Relaxed structures: Si5C

One point defect at a time was put into Si5C: C vacancy; Si vacancy (site 2 of 3). The perfect cell has 54 atoms. Its lattice was held, and the atoms relaxed.

Si5C (I-4m2), relaxed in r2SCAN+D4:
{"group": "I-4m2", "cell": {"a": 3.571, "c": 15.39}, "sites": [["C", "2d", 0, 0.5, 0.75], ["Si", "2b", 0, 0, 0.5], ["Si", "4e", 0, 0, 0.1853], ["Si", "4f", 0, 0.5, 0.0922]]}

A neutral C vacancy in Si5C (I-4m2), 54-atom cell, relaxed in r2SCAN:
{"group": "I-4m2", "cell": {"a": 10.739, "c": 15.425}, "sites": [["C", "8h", 0.1644, 0.3356, 0.75], ["C", "8i", 0, 0.1553, 0.2452], ["Si", "2a", 0, 0, 0], ["Si", "4e", 0, 0, 0.3125], ["Si", "4f", 0, 0.5, 0.5889], ["Si", "8g", 0.1673, 0.1673, 0.5], ["Si", "8i", 0, 0.1659, 0.5922], ["Si", "8i", 0, 0.1723, 0.9135], ["Si", "8i", 0, 0.3162, 0.3029], ["Si", "8i", 0, 0.3347, 0.6839], ["Si", "8i", 0, 0.3377, 0.0075], ["Si", "16j", 0.1617, 0.3303, 0.4025], ["Si", "16j", 0.1634, 0.1707, 0.8171]]}

A neutral C vacancy in Si5C (I-4m2), 54-atom cell, relaxed in PBEsol:
{"group": "I-4m2", "cell": {"a": 10.707, "c": 15.388}, "sites": [["C", "8h", 0.1643, 0.3357, 0.75], ["C", "8i", 0, 0.156, 0.2433], ["Si", "2a", 0, 0, 0], ["Si", "4e", 0, 0, 0.3104], ["Si", "4f", 0, 0.5, 0.5887], ["Si", "8g", 0.1672, 0.1672, 0.5], ["Si", "8i", 0, 0.1652, 0.5929], ["Si", "8i", 0, 0.1737, 0.9143], ["Si", "8i", 0, 0.3226, 0.2964], ["Si", "8i", 0, 0.3348, 0.6847], ["Si", "8i", 0, 0.3385, 0.0094], ["Si", "16j", 0.1589, 0.3292, 0.4012], ["Si", "16j", 0.1636, 0.1712, 0.8169]]}

A neutral C vacancy in Si5C (I-4m2), 54-atom cell, relaxed in r2SCAN+D4:
{"group": "I-4m2", "cell": {"a": 10.714, "c": 15.39}, "sites": [["C", "8h", 0.1643, 0.3357, 0.75], ["C", "8i", 0, 0.1555, 0.2451], ["Si", "2a", 0, 0, 0], ["Si", "4e", 0, 0, 0.3124], ["Si", "4f", 0, 0.5, 0.5889], ["Si", "8g", 0.1672, 0.1672, 0.5], ["Si", "8i", 0, 0.1658, 0.5923], ["Si", "8i", 0, 0.1724, 0.9136], ["Si", "8i", 0, 0.3167, 0.3032], ["Si", "8i", 0, 0.3348, 0.6839], ["Si", "8i", 0, 0.3378, 0.0076], ["Si", "16j", 0.1619, 0.3302, 0.4027], ["Si", "16j", 0.1632, 0.171, 0.8173]]}

A neutral Si vacancy (site 2 of 3) in Si5C (I-4m2), 54-atom cell, relaxed in r2SCAN:
{"group": "I-4m2", "cell": {"a": 10.739, "c": 15.425}, "sites": [["C", "2c", 0, 0.5, 0.25], ["C", "8h", 0.1654, 0.3346, 0.75], ["C", "8i", 0, 0.1718, 0.2574], ["Si", "4e", 0, 0, 0.3204], ["Si", "4f", 0, 0.5, 0.5893], ["Si", "8g", 0.1693, 0.1693, 0.5], ["Si", "8i", 0, 0.1237, 0.9027], ["Si", "8i", 0, 0.1697, 0.5899], ["Si", "8i", 0, 0.3096, 0.9946], ["Si", "8i", 0, 0.335, 0.6847], ["Si", "8i", 0, 0.3391, 0.3196], ["Si", "16j", 0.1622, 0.3279, 0.091], ["Si", "16j", 0.1622, 0.1661, 0.1895]]}

A neutral Si vacancy (site 2 of 3) in Si5C (I-4m2), 54-atom cell, relaxed in PBEsol:
{"group": "I-4m2", "cell": {"a": 10.707, "c": 15.388}, "sites": [["C", "2a", 0, 0, 0], ["C", "8g", 0.165, 0.165, 0.5], ["C", "8i", 0, 0.3287, 0.0074], ["Si", "4e", 0, 0, 0.3383], ["Si", "4f", 0, 0.5, 0.069], ["Si", "8h", 0.1696, 0.3304, 0.25], ["Si", "8i", 0, 0.1611, 0.0687], ["Si", "8i", 0, 0.1644, 0.4354], ["Si", "8i", 0, 0.1917, 0.7443], ["Si", "8i", 0, 0.3302, 0.3403], ["Si", "8i", 0, 0.3784, 0.6541], ["Si", "16j", 0.1618, 0.1725, 0.8415], ["Si", "16j", 0.1626, 0.3348, 0.9403]]}

A neutral Si vacancy (site 2 of 3) in Si5C (I-4m2), 54-atom cell, relaxed in r2SCAN+D4:
{"group": "I-4m2", "cell": {"a": 10.714, "c": 15.39}, "sites": [["C", "2c", 0, 0.5, 0.25], ["C", "8h", 0.1652, 0.3348, 0.75], ["C", "8i", 0, 0.1716, 0.2572], ["Si", "4e", 0, 0, 0.3201], ["Si", "4f", 0, 0.5, 0.589], ["Si", "8g", 0.1692, 0.1692, 0.5], ["Si", "8i", 0, 0.1253, 0.903], ["Si", "8i", 0, 0.1696, 0.59], ["Si", "8i", 0, 0.3103, 0.9951], ["Si", "8i", 0, 0.3351, 0.6847], ["Si", "8i", 0, 0.3388, 0.3194], ["Si", "16j", 0.1624, 0.3281, 0.0912], ["Si", "16j", 0.1625, 0.1661, 0.1895]]}
